Relaxed structures: BaZrPI

Biaxial strain was applied to BaZrPI in the (10-10) plane. Positive strain is tensile. Indices refer to the conventional cell of the ordered crystal (R3m). The atoms and the rest of the lattice relaxed, so that the only stress is the imposed one.

BaZrPI (R3m), -0.8% biaxial strain in the (10-10) plane, relaxed in PBEsol (VASP):
{"group": "Cm", "cell": {"a": 7.105, "b": 4.036, "c": 8.138, "beta": 106.53}, "sites": [["Ba", "2a", 0.4815, 0, 0.4444], ["I", "2a", 0.2667, 0, 0.7982], ["P", "2a", 0.2329, 0.5, 0.198], ["Zr", "2a", 0.0189, 0, 0.0594]]}

BaZrPI (R3m), -1.6% biaxial strain in the (10-10) plane, relaxed in PBEsol (VASP):
{"group": "Cm", "cell": {"a": 7.166, "b": 4.003, "c": 8.067, "beta": 106.41}, "sites": [["Ba", "2a", 0.4817, 0, 0.4455], ["I", "2a", 0.2671, 0, 0.7975], ["P", "2a", 0.2332, 0.5, 0.1982], ["Zr", "2a", 0.0179, 0, 0.0588]]}

BaZrPI (R3m), -2.4% biaxial strain in the (10-10) plane, relaxed in PBEsol (VASP):
{"group": "Cm", "cell": {"a": 7.223, "b": 3.971, "c": 7.997, "beta": 106.32}, "sites": [["Ba", "2a", 0.482, 0, 0.4466], ["I", "2a", 0.2674, 0, 0.7969], ["P", "2a", 0.2335, 0.5, 0.1984], ["Zr", "2a", 0.0171, 0, 0.0582]]}

BaZrPI (R3m), -2.4% biaxial strain in the (10-10) plane, other dimensions held, relaxed in PBEsol (VASP):
{"group": "Cm", "cell": {"a": 7.046, "b": 3.971, "c": 8.028, "beta": 107.01}, "sites": [["Ba", "2a", 0.0153, 0.5, 0.5522], ["I", "2a", 0.2352, 0.5, 0.2038], ["P", "2a", 0.266, 0, 0.8002], ["Zr", "2a", 0.4835, 0.5, 0.9437]]}
